Relaxed structures: C13H9NSe

Hydrostatic pressure was applied to C13H9NSe. The atoms and the lattice relaxed at each pressure.

C13H9NSe (P212121), relaxed in r2SCAN+D3(BJ):
{"group": "P2_12_12_1", "cell": {"a": 5.797, "b": 8.732, "c": 19.877}, "sites": [["C", "4a", 0.0073, 0.8583, 0.452], ["C", "4a", 0.0147, 0.0389, 0.2226], ["C", "4a", 0.0305, 0.1184, 0.6031], ["C", "4a", 0.0313, 0.1425, 0.1701], ["C", "4a", 0.0572, 0.5109, 0.9411], ["C", "4a", 0.0707, 0.968, 0.502], ["C", "4a", 0.1246, 0.8531, 0.0353], ["C", "4a", 0.1385, 0.363, 0.7551], ["C", "4a", 0.1566, 0.7384, 0.3434], ["C", "4a", 0.1609, 0.8414, 0.4007], ["C", "4a", 0.1866, 0.5341, 0.2394], ["C", "4a", 0.2134, 0.9608, 0.9907], ["C", "4a", 0.2463, 0.1855, 0.5915], ["H", "4a", 0.0199, 0.8617, 0.7741], ["H", "4a", 0.041, 0.3, 0.4737], ["H", "4a", 0.0692, 0.651, 0.8531], ["H", "4a", 0.1509, 0.293, 0.0445], ["H", "4a", 0.1564, 0.9619, 0.2335], ["H", "4a", 0.1855, 0.7313, 0.1267], ["H", "4a", 0.1862, 0.1479, 0.1397], ["H", "4a", 0.2086, 0.453, 0.1988], ["H", "4a", 0.2248, 0.4601, 0.9327], ["N", "4a", 0.1509, 0.263, 0.8054], ["Se", "4a", 0.0777, 0.0315, 0.9105]]}

C13H9NSe (P212121), relaxed in rVV10:
{"group": "P2_12_12_1", "cell": {"a": 5.769, "b": 8.76, "c": 19.915}, "sites": [["C", "4a", 0.0049, 0.859, 0.4525], ["C", "4a", 0.0164, 0.0383, 0.2234], ["C", "4a", 0.0289, 0.1191, 0.6045], ["C", "4a", 0.0347, 0.1425, 0.1707], ["C", "4a", 0.0595, 0.5114, 0.94], ["C", "4a", 0.0696, 0.9688, 0.5027], ["C", "4a", 0.1227, 0.8519, 0.0363], ["C", "4a", 0.1357, 0.3628, 0.7546], ["C", "4a", 0.1547, 0.739, 0.3432], ["C", "4a", 0.1588, 0.842, 0.4006], ["C", "4a", 0.1879, 0.5336, 0.2389], ["C", "4a", 0.2125, 0.9595, 0.9914], ["C", "4a", 0.2472, 0.1863, 0.593], ["H", "4a", 0.0248, 0.8614, 0.7746], ["H", "4a", 0.045, 0.2987, 0.4725], ["H", "4a", 0.072, 0.6515, 0.8515], ["H", "4a", 0.1553, 0.2935, 0.0438], ["H", "4a", 0.1593, 0.9609, 0.2345], ["H", "4a", 0.1835, 0.7307, 0.1285], ["H", "4a", 0.1921, 0.1479, 0.1405], ["H", "4a", 0.2115, 0.4516, 0.1983], ["H", "4a", 0.2291, 0.4605, 0.9317], ["N", "4a", 0.1498, 0.2619, 0.805], ["Se", "4a", 0.0745, 0.0297, 0.91]]}

C13H9NSe (P212121), relaxed in HSE06+D3(BJ):
{"group": "P2_12_12_1", "cell": {"a": 5.801, "b": 8.764, "c": 19.909}, "sites": [["C", "4a", 0.008, 0.8593, 0.4518], ["C", "4a", 0.014, 0.0422, 0.2223], ["C", "4a", 0.0305, 0.1445, 0.1697], ["C", "4a", 0.0323, 0.1181, 0.6024], ["C", "4a", 0.0555, 0.5113, 0.9415], ["C", "4a", 0.0716, 0.9687, 0.5018], ["C", "4a", 0.1246, 0.8539, 0.0347], ["C", "4a", 0.1393, 0.3601, 0.7557], ["C", "4a", 0.1567, 0.7395, 0.3438], ["C", "4a", 0.1614, 0.8424, 0.401], ["C", "4a", 0.1863, 0.5379, 0.2398], ["C", "4a", 0.2134, 0.9612, 0.9904], ["C", "4a", 0.2474, 0.1846, 0.5907], ["H", "4a", 0.0188, 0.8586, 0.7734], ["H", "4a", 0.0409, 0.301, 0.4743], ["H", "4a", 0.0671, 0.6506, 0.8539], ["H", "4a", 0.1505, 0.2947, 0.0448], ["H", "4a", 0.1554, 0.9656, 0.2332], ["H", "4a", 0.1844, 0.7324, 0.1258], ["H", "4a", 0.185, 0.1494, 0.1393], ["H", "4a", 0.2083, 0.4576, 0.1991], ["H", "4a", 0.2228, 0.4608, 0.9329], ["N", "4a", 0.1523, 0.2614, 0.8059], ["Se", "4a", 0.0782, 0.0321, 0.9109]]}

C13H9NSe (P212121), at 1 GPa, relaxed in r2SCAN+D3(BJ):
{"group": "P2_12_12_1", "cell": {"a": 5.654, "b": 8.553, "c": 19.394}, "sites": [["C", "4a", 0.0042, 0.8575, 0.4542], ["C", "4a", 0.0164, 0.0284, 0.2236], ["C", "4a", 0.0306, 0.1281, 0.6072], ["C", "4a", 0.0364, 0.137, 0.171], ["C", "4a", 0.0601, 0.5171, 0.9373], ["C", "4a", 0.0707, 0.9702, 0.5049], ["C", "4a", 0.1152, 0.8477, 0.0378], ["C", "4a", 0.1287, 0.3738, 0.7547], ["C", "4a", 0.1566, 0.734, 0.3431], ["C", "4a", 0.1606, 0.8398, 0.4013], ["C", "4a", 0.1925, 0.5206, 0.2388], ["C", "4a", 0.2074, 0.9585, 0.9928], ["C", "4a", 0.2468, 0.8056, 0.0951], ["H", "4a", 0.035, 0.8743, 0.7744], ["H", "4a", 0.0551, 0.2947, 0.4717], ["H", "4a", 0.0722, 0.6638, 0.8485], ["H", "4a", 0.1576, 0.2907, 0.0417], ["H", "4a", 0.1613, 0.9497, 0.2347], ["H", "4a", 0.1757, 0.72, 0.1306], ["H", "4a", 0.197, 0.1448, 0.1408], ["H", "4a", 0.2178, 0.4351, 0.1985], ["H", "4a", 0.2331, 0.4675, 0.9288], ["N", "4a", 0.1443, 0.2691, 0.805], ["Se", "4a", 0.071, 0.0315, 0.9108]]}

C13H9NSe (P212121), at 1 GPa, relaxed in rVV10:
{"group": "P2_12_12_1", "cell": {"a": 5.64, "b": 8.603, "c": 19.498}, "sites": [["C", "4a", 0.0036, 0.8583, 0.4548], ["C", "4a", 0.0184, 0.0293, 0.2236], ["C", "4a", 0.0317, 0.1279, 0.6084], ["C", "4a", 0.039, 0.1379, 0.1709], ["C", "4a", 0.0598, 0.5172, 0.9363], ["C", "4a", 0.0715, 0.9709, 0.5056], ["C", "4a", 0.1121, 0.8469, 0.0386], ["C", "4a", 0.1283, 0.3716, 0.7543], ["C", "4a", 0.1548, 0.7356, 0.3433], ["C", "4a", 0.1593, 0.8408, 0.4016], ["C", "4a", 0.192, 0.5221, 0.2387], ["C", "4a", 0.2053, 0.9573, 0.9935], ["C", "4a", 0.2442, 0.8054, 0.0963], ["H", "4a", 0.0364, 0.8713, 0.7752], ["H", "4a", 0.0597, 0.2938, 0.4708], ["H", "4a", 0.0718, 0.6632, 0.8471], ["H", "4a", 0.1597, 0.2915, 0.0407], ["H", "4a", 0.1642, 0.9501, 0.2347], ["H", "4a", 0.1719, 0.7201, 0.1319], ["H", "4a", 0.2009, 0.1449, 0.1406], ["H", "4a", 0.218, 0.4364, 0.1984], ["H", "4a", 0.2344, 0.4675, 0.9277], ["N", "4a", 0.1442, 0.2666, 0.8047], ["Se", "4a", 0.0676, 0.0293, 0.9103]]}

C13H9NSe (P212121), at 1 GPa, relaxed in HSE06+D3(BJ):
{"group": "P2_12_12_1", "cell": {"a": 5.647, "b": 8.577, "c": 19.394}, "sites": [["C", "4a", 0.0043, 0.8578, 0.4542], ["C", "4a", 0.0162, 0.03, 0.2232], ["C", "4a", 0.0321, 0.128, 0.6067], ["C", "4a", 0.0361, 0.1373, 0.1704], ["C", "4a", 0.0589, 0.5175, 0.9375], ["C", "4a", 0.0711, 0.9706, 0.5048], ["C", "4a", 0.1152, 0.8479, 0.0371], ["C", "4a", 0.1301, 0.3717, 0.7549], ["C", "4a", 0.156, 0.7343, 0.3435], ["C", "4a", 0.1604, 0.8402, 0.4017], ["C", "4a", 0.1919, 0.523, 0.2392], ["C", "4a", 0.2077, 0.9587, 0.9924], ["C", "4a", 0.2459, 0.8059, 0.0944], ["H", "4a", 0.0335, 0.8717, 0.7743], ["H", "4a", 0.0549, 0.295, 0.4726], ["H", "4a", 0.0703, 0.6637, 0.8489], ["H", "4a", 0.1577, 0.2913, 0.0416], ["H", "4a", 0.1608, 0.9512, 0.2343], ["H", "4a", 0.1745, 0.7202, 0.1296], ["H", "4a", 0.1964, 0.1443, 0.14], ["H", "4a", 0.2172, 0.4381, 0.1987], ["H", "4a", 0.2318, 0.468, 0.9286], ["N", "4a", 0.1459, 0.2684, 0.8054], ["Se", "4a", 0.0718, 0.0321, 0.9108]]}

C13H9NSe (P212121), at 2 GPa, relaxed in r2SCAN+D3(BJ):
{"group": "P2_12_12_1", "cell": {"a": 5.549, "b": 8.485, "c": 19.034}, "sites": [["C", "4a", 0.0003, 0.3576, 0.0436], ["C", "4a", 0.0215, 0.0224, 0.2235], ["C", "4a", 0.0323, 0.1349, 0.6105], ["C", "4a", 0.0436, 0.1338, 0.1707], ["C", "4a", 0.0618, 0.5218, 0.9339], ["C", "4a", 0.0695, 0.9721, 0.5074], ["C", "4a", 0.1089, 0.8439, 0.039], ["C", "4a", 0.1269, 0.3794, 0.7544], ["C", "4a", 0.1524, 0.7322, 0.3432], ["C", "4a", 0.1569, 0.8394, 0.4021], ["C", "4a", 0.1921, 0.5131, 0.2389], ["C", "4a", 0.2046, 0.9568, 0.9942], ["C", "4a", 0.241, 0.7992, 0.0974], ["H", "4a", 0.0403, 0.8805, 0.775], ["H", "4a", 0.0642, 0.2913, 0.4715], ["H", "4a", 0.0713, 0.6723, 0.8444], ["H", "4a", 0.1645, 0.29, 0.0387], ["H", "4a", 0.1666, 0.7121, 0.1328], ["H", "4a", 0.1684, 0.9423, 0.2344], ["H", "4a", 0.2074, 0.1424, 0.1401], ["H", "4a", 0.2198, 0.425, 0.1987], ["H", "4a", 0.2382, 0.4731, 0.9245], ["N", "4a", 0.1442, 0.2717, 0.8046], ["Se", "4a", 0.0697, 0.0311, 0.9104]]}

C13H9NSe (P212121), at 2 GPa, relaxed in rVV10:
{"group": "P2_12_12_1", "cell": {"a": 5.54, "b": 8.547, "c": 19.129}, "sites": [["C", "4a", 0.0022, 0.3585, 0.0428], ["C", "4a", 0.0242, 0.0236, 0.2234], ["C", "4a", 0.0316, 0.1353, 0.6116], ["C", "4a", 0.047, 0.1348, 0.1706], ["C", "4a", 0.063, 0.5223, 0.9329], ["C", "4a", 0.069, 0.9728, 0.5082], ["C", "4a", 0.1076, 0.8432, 0.0398], ["C", "4a", 0.127, 0.3772, 0.7543], ["C", "4a", 0.1495, 0.7337, 0.3435], ["C", "4a", 0.1543, 0.8403, 0.4025], ["C", "4a", 0.1914, 0.5146, 0.2389], ["C", "4a", 0.2041, 0.9556, 0.9949], ["C", "4a", 0.2402, 0.7987, 0.0984], ["H", "4a", 0.0414, 0.878, 0.7753], ["H", "4a", 0.0669, 0.2905, 0.4706], ["H", "4a", 0.0731, 0.6727, 0.8432], ["H", "4a", 0.1648, 0.7118, 0.1339], ["H", "4a", 0.1677, 0.2911, 0.0375], ["H", "4a", 0.1718, 0.9433, 0.2345], ["H", "4a", 0.2124, 0.143, 0.14], ["H", "4a", 0.2201, 0.4263, 0.1989], ["H", "4a", 0.2409, 0.4736, 0.9234], ["N", "4a", 0.1451, 0.2693, 0.8046], ["Se", "4a", 0.0679, 0.0292, 0.91]]}

C13H9NSe (P212121), at 2 GPa, relaxed in HSE06+D3(BJ):
{"group": "P2_12_12_1", "cell": {"a": 5.545, "b": 8.482, "c": 19.024}, "sites": [["C", "4a", 0.0009, 0.8578, 0.4564], ["C", "4a", 0.0206, 0.0231, 0.2233], ["C", "4a", 0.0338, 0.136, 0.6099], ["C", "4a", 0.0424, 0.1337, 0.1703], ["C", "4a", 0.0601, 0.5229, 0.9342], ["C", "4a", 0.0709, 0.9728, 0.5073], ["C", "4a", 0.1081, 0.8438, 0.0385], ["C", "4a", 0.127, 0.3785, 0.7547], ["C", "4a", 0.1531, 0.7316, 0.3436], ["C", "4a", 0.1581, 0.8393, 0.4026], ["C", "4a", 0.1922, 0.5144, 0.239], ["C", "4a", 0.2038, 0.9569, 0.994], ["C", "4a", 0.2397, 0.7986, 0.0967], ["H", "4a", 0.0401, 0.8797, 0.7748], ["H", "4a", 0.0651, 0.2913, 0.472], ["H", "4a", 0.0698, 0.6739, 0.8451], ["H", "4a", 0.1638, 0.2906, 0.0387], ["H", "4a", 0.1655, 0.7112, 0.132], ["H", "4a", 0.1674, 0.9431, 0.2342], ["H", "4a", 0.206, 0.1419, 0.1397], ["H", "4a", 0.2196, 0.4268, 0.1987], ["H", "4a", 0.2367, 0.4745, 0.9246], ["N", "4a", 0.1447, 0.2719, 0.8051], ["Se", "4a", 0.0689, 0.0323, 0.9107]]}

C13H9NSe (P212121), at 4 GPa, relaxed in r2SCAN+D3(BJ):
{"group": "P2_12_12_1", "cell": {"a": 5.452, "b": 8.362, "c": 18.405}, "sites": [["C", "4a", 0.0043, 0.3588, 0.0403], ["C", "4a", 0.0237, 0.0106, 0.2235], ["C", "4a", 0.038, 0.15, 0.615], ["C", "4a", 0.05, 0.1275, 0.1709], ["C", "4a", 0.0605, 0.5326, 0.9288], ["C", "4a", 0.0709, 0.9763, 0.5113], ["C", "4a", 0.0975, 0.838, 0.0409], ["C", "4a", 0.1198, 0.3933, 0.7552], ["C", "4a", 0.1494, 0.7266, 0.3437], ["C", "4a", 0.1539, 0.8375, 0.4035], ["C", "4a", 0.197, 0.4968, 0.2398], ["C", "4a", 0.1978, 0.955, 0.9966], ["C", "4a", 0.2299, 0.7867, 0.1005], ["H", "4a", 0.0526, 0.8976, 0.7738], ["H", "4a", 0.0669, 0.6925, 0.8391], ["H", "4a", 0.0794, 0.2874, 0.4709], ["H", "4a", 0.1517, 0.6962, 0.1355], ["H", "4a", 0.172, 0.2916, 0.0343], ["H", "4a", 0.1726, 0.9291, 0.2347], ["H", "4a", 0.2187, 0.139, 0.1405], ["H", "4a", 0.2292, 0.4036, 0.2005], ["H", "4a", 0.2413, 0.4867, 0.9183], ["N", "4a", 0.1415, 0.2799, 0.8049], ["Se", "4a", 0.0651, 0.0345, 0.9105]]}

C13H9NSe (P212121), at 4 GPa, relaxed in rVV10:
{"group": "P2_12_12_1", "cell": {"a": 5.458, "b": 8.424, "c": 18.5}, "sites": [["C", "4a", 0.0053, 0.3598, 0.0395], ["C", "4a", 0.0256, 0.0117, 0.2235], ["C", "4a", 0.0371, 0.1505, 0.616], ["C", "4a", 0.0524, 0.1286, 0.1708], ["C", "4a", 0.0613, 0.5333, 0.9279], ["C", "4a", 0.0709, 0.9772, 0.512], ["C", "4a", 0.0967, 0.8374, 0.0419], ["C", "4a", 0.1197, 0.3919, 0.7553], ["C", "4a", 0.1472, 0.728, 0.344], ["C", "4a", 0.152, 0.8382, 0.4039], ["C", "4a", 0.1967, 0.4978, 0.24], ["C", "4a", 0.1971, 0.9539, 0.9973], ["C", "4a", 0.2297, 0.7861, 0.1015], ["H", "4a", 0.0536, 0.896, 0.7738], ["H", "4a", 0.0689, 0.6929, 0.8382], ["H", "4a", 0.0812, 0.2867, 0.4698], ["H", "4a", 0.1508, 0.6958, 0.1367], ["H", "4a", 0.1741, 0.2928, 0.0331], ["H", "4a", 0.175, 0.9302, 0.2348], ["H", "4a", 0.2225, 0.1401, 0.1406], ["H", "4a", 0.23, 0.404, 0.201], ["H", "4a", 0.2432, 0.4873, 0.9175], ["N", "4a", 0.1418, 0.2781, 0.805], ["Se", "4a", 0.063, 0.0331, 0.9103]]}
